Computed properties of Sn4S5Te3 (Cm)

Sn4S5Te3 was modelled from Sn4S5Se3 (Cm; itself made from SnS2 by substitution) by replacing Se by Te.

We optimised the atoms and lattice with plane-wave PBEsol in VASP, keeping the symmetry. For comparison we relaxed it with the machine-learned potential SevenNet-l3i5.

Computing times, on virtual CPUs of a shared server
Method | k-points | One run
PBEsol (VASP) | 5×5×5 | 4.5 min on 2 CPUs
SevenNet-l3i5 | n/a | under 1 s on 1 CPU
One run is the wall time to compute the 12-atom cell from scratch, at fixed geometry with those k-points, plus any analysis of its bands, orbitals and charges, which differs between methods.

The density of states is a broadened average over interpolated bands, and can be 20% or more from the value at the Fermi level itself. The formation energy's elemental references include the S8 molecule.

data_Sn4S5Te3
_symmetry_space_group_name_H-M 'Cm'
_symmetry_Int_Tables_number 8
_cell_length_a 12.801
_cell_length_b 8.07
_cell_length_c 7.318
_cell_angle_alpha 90
_cell_angle_beta 123.08
_cell_angle_gamma 90
loop_
_atom_site_label
_atom_site_fract_x
_atom_site_fract_y
_atom_site_fract_z
S1 0.1168 0.274 0.6126
S2 0.3814 0 0.1351
S3 0.1273 0.275 0.1252
Te1 0.3482 0 0.6355
Te2 0.8946 0 0.104
Te3 0.8967 0 0.6739
Sn1 0.6249 0 0.3745
Sn2 0.3727 0.2369 0.3672
Sn3 0.6204 0 0.867

Formation energy (eV/atom): PBEsol gives −0.280, SevenNet-l3i5 gives −0.238
Volume per atom (Å³): PBEsol gives 26.39, SevenNet-l3i5 gives 28.58
Density of states within 0.4 eV of E_F (states/eV per atom): PBEsol gives 0.20

It has no band gap in PBEsol, and the states at the Fermi level are mainly Sn s, Te p and S p.

At 0 K, SevenNet-l3i5 finds a vibration that is very soft or unstable.